Relaxed structures: La2Rh4NiAs3

In La2Rh4NiAs3, one Rh atom in 12 (site 2 of 3) was replaced by Ru or Au. All runs used one cell of 30 atoms, in which the atoms and the lattice relaxed.

La2Rh4NiAs3 (C222), spin-polarized, relaxed in r2SCAN:
{"group": "C222", "cell": {"a": 5.992, "b": 5.996, "c": 10.071}, "sites": [["As", "2b", 0, 0.5, 0], ["As", "4k", 0.25, 0.25, 0.3631], ["La", "4k", 0.25, 0.25, 0.7593], ["Ni", "2a", 0, 0, 0], ["Rh", "2c", 0, 0.5, 0.5], ["Rh", "2d", 0, 0, 0.5], ["Rh", "4k", 0.25, 0.25, 0.1218]]}

La2Rh4NiAs3 (started in C222), spin-polarized, relaxed in PBEsol (doubtful: it relaxed to a cell whose proportions differ from the given one's by over 8%):
{"group": "P-4m2", "cell": {"a": 4.191, "c": 10.033}, "sites": [["As", "1b", 0.5, 0.5, 0], ["As", "2g", 0, 0.5, 0.3634], ["La", "2g", 0, 0.5, 0.7612], ["Ni", "1a", 0, 0, 0], ["Rh", "1c", 0.5, 0.5, 0.5], ["Rh", "1d", 0, 0, 0.5], ["Rh", "2g", 0, 0.5, 0.124]]}

Ru substituting for Rh (site 2 of 3) in La2Rh4NiAs3 (C222), 1 in 12, spin-polarized, relaxed in r2SCAN:
{"group": "C222", "cell": {"a": 5.998, "b": 17.968, "c": 10.06}, "sites": [["As", "2b", 0, 0.5, 0], ["As", "4g", 0, 0.167, 0], ["As", "4k", 0.25, 0.25, 0.3639], ["As", "8l", 0.2457, 0.0819, 0.6355], ["La", "4k", 0.25, 0.25, 0.7589], ["La", "8l", 0.2491, 0.4167, 0.2394], ["Ni", "2a", 0, 0, 0], ["Ni", "4g", 0, 0.3328, 0], ["Rh", "2c", 0, 0.5, 0.5], ["Rh", "4h", 0, 0.1668, 0.5], ["Rh", "4h", 0, 0.3335, 0.5], ["Rh", "4k", 0.25, 0.25, 0.1229], ["Rh", "8l", 0.2498, 0.4164, 0.8782], ["Ru", "2d", 0, 0, 0.5]]}

Ru substituting for Rh (site 2 of 3) in La2Rh4NiAs3 (C222), 1 in 12, spin-polarized, relaxed in PBEsol (doubtful: it relaxed to a cell whose proportions differ from the given one's by over 8%):
{"group": "C222", "cell": {"a": 5.933, "b": 17.786, "c": 10.016}, "sites": [["As", "2b", 0, 0.5, 0], ["As", "4g", 0, 0.1669, 0], ["As", "4k", 0.25, 0.25, 0.3643], ["As", "8l", 0.2465, 0.082, 0.6353], ["La", "4k", 0.25, 0.25, 0.7605], ["La", "8l", 0.2495, 0.4167, 0.2379], ["Ni", "2a", 0, 0, 0], ["Ni", "4g", 0, 0.3326, 0], ["Rh", "2c", 0, 0.5, 0.5], ["Rh", "4h", 0, 0.1669, 0.5], ["Rh", "4h", 0, 0.3336, 0.5], ["Rh", "4k", 0.25, 0.25, 0.1248], ["Rh", "8l", 0.2494, 0.4163, 0.8763], ["Ru", "2d", 0, 0, 0.5]]}

Au substituting for Rh (site 2 of 3) in La2Rh4NiAs3 (C222), 1 in 12, spin-polarized, relaxed in r2SCAN:
{"group": "C222", "cell": {"a": 6.002, "b": 18.312, "c": 10.017}, "sites": [["As", "2b", 0, 0.5, 0], ["As", "4g", 0, 0.167, 0], ["As", "4k", 0.25, 0.25, 0.3633], ["As", "8l", 0.2425, 0.413, 0.6408], ["Au", "2d", 0, 0, 0.5], ["La", "4k", 0.25, 0.25, 0.7587], ["La", "8l", 0.2484, 0.0832, 0.2408], ["Ni", "2a", 0, 0, 0], ["Ni", "4g", 0, 0.3326, 0], ["Rh", "2c", 0, 0.5, 0.5], ["Rh", "4h", 0, 0.1733, 0.5], ["Rh", "4h", 0, 0.3363, 0.5], ["Rh", "4k", 0.25, 0.25, 0.1204], ["Rh", "8l", 0.2492, 0.4164, 0.8827]]}

Au substituting for Rh (site 2 of 3) in La2Rh4NiAs3 (C222), 1 in 12, spin-polarized, relaxed in PBEsol (doubtful: it relaxed to a cell whose proportions differ from the given one's by over 8%):
{"group": "C222", "cell": {"a": 5.95, "b": 18.023, "c": 9.992}, "sites": [["As", "2b", 0, 0.5, 0], ["As", "4g", 0, 0.1674, 0], ["As", "4k", 0.25, 0.25, 0.3641], ["As", "8l", 0.2405, 0.4133, 0.6415], ["Au", "2d", 0, 0, 0.5], ["La", "4k", 0.25, 0.25, 0.7597], ["La", "8l", 0.248, 0.0834, 0.2388], ["Ni", "2a", 0, 0, 0], ["Ni", "4g", 0, 0.3321, 0], ["Rh", "2c", 0, 0.5, 0.5], ["Rh", "4h", 0, 0.1704, 0.5], ["Rh", "4h", 0, 0.3353, 0.5], ["Rh", "4k", 0.25, 0.25, 0.1231], ["Rh", "8l", 0.2493, 0.4163, 0.8815]]}
